Ca4AgAu2Bi (R-3m)

This crystal was built from Ca4Ag3Bi (R-3m) by replacing 66.7% of the Ag by Au in an ordered pattern.

The geometry is from r2SCAN (500 eV cutoff) under symmetry constraints. Values from the hybrid HSE06 and PBEsol follow a separate relaxation.

Computing times, on virtual CPUs of a shared AMD EPYC server
Method | k-points | One run
r2SCAN | 9×9×9 | 1.7 min on 1 CPU
PBEsol | 9×9×9 | 58 s on 1 CPU
HSE06 | 7×7×7 | 40 s on 12 CPUs
One run is the wall time to compute the 8-atom cell from scratch, at fixed geometry with those k-points, plus any analysis of its bands, orbitals and charges, which differs between methods.

HSE06 tends to make a metal's bands too wide and its moments too large, so a GGA is often nearer to measurement. The density of states is a broadened average over interpolated bands, and can be 20% or more from the value at the Fermi level itself.

The crystal is trigonal (R-3m). Its primitive cell in extended XYZ format, in Å:
8
Lattice="-2.5521 4.4204 0 2.5521 4.4204 0 -2.5521 -1.4735 -9.4229" pbc="T T T"
Ca 0 2.947 -6.066
Ca -2.552 4.42 -3.357
Ca -2.552 1.473 -8.242
Ca 0 5.894 -1.181
Ag 0 0 0
Au 0 2.947 -1.773
Au -2.552 4.42 -7.65
Bi -2.552 1.473 -4.711

At 0 K, PBEsol finds no imaginary vibration at the zone centre. Its r2SCAN energy of mixing from Ca4Ag3Bi and Ca4Au3Bi in the R-3m structure is −12 meV/atom.

Formation energy (eV/atom): r2SCAN gives −0.747, HSE06 gives −0.679, PBEsol gives −0.670
Volume per atom (Å³): r2SCAN gives 26.58, HSE06 gives 27.09, PBEsol gives 25.20
Bulk modulus (GPa): r2SCAN gives 40, HSE06 gives 37, PBEsol gives 38
Density of states within 0.4 eV of E_F (states/eV per atom): r2SCAN gives 0.43, HSE06 gives 0.36, PBEsol gives 0.50
Shear modulus (GPa): r2SCAN gives 17, HSE06 gives 17, PBEsol gives 17
Debye temperature from elasticity (K): r2SCAN gives 179, HSE06 gives 175, PBEsol gives 174

It has no band gap in r2SCAN. It has none in HSE06 either.